Crystal record: Na2InGaTe4 (Amm2)

Na2InGaTe4 was built from Ag2InGaTe4 (I-42m) by replacing Ag by Na, then rearranging the Ga and In atoms into a pattern of space group Amm2.

We optimised the atoms and lattice with plane-wave HSE06 in VASP, keeping the symmetry. For comparison we relaxed it with r2SCAN (VASP) and the machine-learned potential MACE-MPA-0.

Computing times, on virtual CPUs of a shared Intel Xeon server
Method | k-points | One run
HSE06 (VASP) | 4×2×2 | 5.6 min on 6 CPUs
r2SCAN (VASP) | 6×4×4 | 6 min on 1 CPU
LAK (VASP) | 6×4×4 | 5.3 min on 2 CPUs
LMBJ (VASP) | 6×4×4 | 5.5 min on 1 CPU
sX-LDA (VASP) | 4×2×2 | 5.6 min on 6 CPUs
MACE-MPA-0 | n/a | under 1 s on 1 CPU
One run is the wall time to compute the 8-atom cell from scratch, at fixed geometry with those k-points, plus any analysis of its bands, orbitals and charges, which differs between methods. Semilocal runs correct the energies, forces and stresses of HSE06 (VASP) and sX-LDA (VASP) for a coarse k-mesh, and a single run's time leaves them out.

Spin-orbit coupling is left out of the properties listed below, though the crystal holds Te. The HSE06 k-mesh is coarse, which can put its gap about 0.05 eV off.

data_Na2InGaTe4
_symmetry_space_group_name_H-M 'Amm2'
_symmetry_Int_Tables_number 38
_cell_length_a 4.396
_cell_length_b 8.807
_cell_length_c 14.977
_cell_angle_alpha 90
_cell_angle_beta 90
_cell_angle_gamma 90
loop_
_atom_site_label
_atom_site_fract_x
_atom_site_fract_y
_atom_site_fract_z
Ga1 0 0 0.4976
In1 0 0 0.002
Na1 0.5 0.2571 0.2499
Te1 0 0.2412 0.3922
Te2 0.5 0 0.1161
Te3 0.5 0 0.6

Property | Method and value
Band gap (eV) | HSE06 gives 1.21, r2SCAN gives 0.74
Formation energy (eV/atom) | HSE06 gives −0.670, r2SCAN gives −0.688, MACE-MPA-0 gives −0.574
Volume per atom (Å³) | HSE06 gives 36.24, r2SCAN gives 36.11, MACE-MPA-0 gives 37.33
Bulk modulus (GPa) | MACE-MPA-0 gives 22
Harmonic-mean electron mass (m_e) | HSE06 gives 0.176, r2SCAN gives 0.174

In HSE06 the gap is direct; the valence edge is mainly Te p; the conduction edge is mainly Ga s and Te s. Local-orbital PBEsol in the program GPAW disagrees on the band gap, giving 0.32 eV. WC in the program GPAW disagrees on the band gap, giving 0.34 eV.

At 0 K, PBEsol in the program VASP finds almost no stiffness against one strain.